Relaxed structures: PtSi

One point defect at a time was put into PtSi: Si vacancy; B interstitial. The perfect cell has 32 atoms. Its lattice was held, and the atoms relaxed.

A neutral Si vacancy in PtSi (Pnma), 32-atom cell, relaxed in PBEsol (VASP):
31
Lattice="-5.5841 0 -5.9123 5.5841 0 -5.9123 5.5841 -7.2148 0" pbc="T T T"
Pt 0.02 -0.897 -10.694
Pt 2.822 -4.475 -10.034
Si 6.6 -6.313 -9.356
Si 1.015 -2.698 -9.373
Si 4.551 -4.541 -8.339
Si -1.033 -0.87 -8.339
Pt 2.739 -6.313 -7.795
Pt 8.392 -6.313 -7.717
Pt 2.768 -2.734 -7.692
Pt 5.554 -6.313 -7.09
Pt -0.021 -2.692 -7.074
Pt 5.563 -2.719 -7.074
Si 7.361 -4.516 -6.413
Si 1.776 -0.895 -6.413
Si 1.9 -4.605 -6.348
Si -3.684 -0.806 -6.348
Si 9.386 -6.313 -5.416
Si 3.792 -2.771 -5.402
Si -1.793 -2.64 -5.402
Pt 0.02 -4.514 -4.782
Pt 5.585 -4.467 -4.767
Pt 0.001 -0.944 -4.767
Pt 2.75 -4.499 -4.055
Pt -2.834 -0.912 -4.055
Pt 2.822 -0.937 -4.122
Si 6.547 -6.313 -3.52
Si 1.015 -2.713 -3.46
Si 4.593 -4.513 -2.498
Si -0.991 -0.898 -2.498
Pt 2.768 -2.677 -1.78
Pt 5.581 -6.313 -1.159

A neutral B interstitial in PtSi (Pnma), 32-atom cell, relaxed in PBEsol (VASP):
33
Lattice="-5.5841 0 -5.9123 5.5841 0 -5.9123 5.5841 -7.2148 0" pbc="T T T"
Pt 0.043 -0.902 -10.819
Pt 2.773 -4.522 -10.031
Si 6.542 -6.277 -9.413
Si 0.957 -2.741 -9.413
Si 4.558 -4.498 -8.391
Si -0.751 -0.902 -8.42
B 1.419 -0.902 -8.022
Pt 2.765 -6.309 -7.755
Pt 8.358 -6.259 -7.721
Pt 2.774 -2.759 -7.721
Pt 5.561 -2.724 -7.087
Pt 5.509 -6.258 -7.048
Pt -0.075 -2.76 -7.048
Si -3.775 -0.902 -6.479
Si 1.775 -4.535 -6.43
Si 7.359 -4.484 -6.43
Si 1.912 -0.902 -6.116
Si 3.719 -6.323 -5.434
Si 9.399 -6.298 -5.417
Si -1.866 -2.695 -5.434
Si 3.815 -2.721 -5.417
Pt -0.024 -4.483 -4.8
Pt 5.56 -4.535 -4.8
Pt -0.084 -0.902 -4.821
Pt 2.773 -4.497 -4.119
Pt -2.848 -0.902 -4.03
Pt 2.967 -0.902 -4.011
Si 6.569 -6.349 -3.489
Si 0.985 -2.669 -3.489
Si 4.558 -4.521 -2.479
Si -0.945 -0.902 -2.495
Pt 2.765 -2.709 -1.843
Pt 5.561 -6.295 -1.175
